Relaxed structures: ZnZrF6

One point defect at a time was put into ZnZrF6: Zr vacancy; F interstitial. The perfect cell has 32 atoms. Its lattice was held, and the atoms relaxed.

A neutral Zr vacancy in ZnZrF6 (Fm-3m), 32-atom cell, spin-polarized, relaxed in PBE:
{"group": "Pm-3m", "cell": {"a": 8.151}, "sites": [["F", "6e", 0, 0, 0.2738], ["F", "6f", 0.248, 0.5, 0.5], ["F", "12h", 0, 0.2517, 0.5], ["Zn", "1b", 0.5, 0.5, 0.5], ["Zn", "3d", 0, 0, 0.5], ["Zr", "3c", 0, 0.5, 0.5]]}

A neutral F interstitial in ZnZrF6 (Fm-3m), 32-atom cell, spin-polarized, relaxed in PBE:
33
Lattice="0 -8.1513 0 -8.1513 0 0 0 0 -8.1513" pbc="T T T"
F -4.045 -6.172 -8.115
Zn -8.133 -4.181 -8.147
F -2.032 -4.156 -8.107
Zr -8.104 -0.104 -8.147
F -6.08 -0.092 -8.119
F -8.108 -2.128 -8.049
F -8.124 -4.317 -6.091
F -4.11 -4.11 -6.135
F -3.95 -0.083 -6.104
F -8.14 -0.008 -6.121
F -2.072 -3.619 -4.158
F -8.037 -2.186 -4.175
F -4.101 -6.17 -4.129
Zr -0.016 -4.205 -4.072
Zn -4.112 -4.107 -4.083
Zn -8.066 -0.168 -4.075
F -6.017 -0.155 -4.127
Zr -4.002 -0.049 -4.08
F -7.586 -6.276 -3.953
F -1.476 -5.695 -4
F -6.141 -4.107 -4.032
F -4.14 -2.06 -4.023
F -1.974 -0.177 -4.046
F -4.024 -8.138 -2.057
F -0.056 -4.108 -2.053
F -4.006 -4.195 -2.036
F -8.075 -0.205 -2.021
F -8.114 -6.233 -0.09
F -6.081 -4.162 -0.052
F -4.05 -2.127 -0.052
Zr -4.056 -4.151 -0.009
Zn -4.026 -0.073 -0.005
F -1.974 -0.1 -0.034
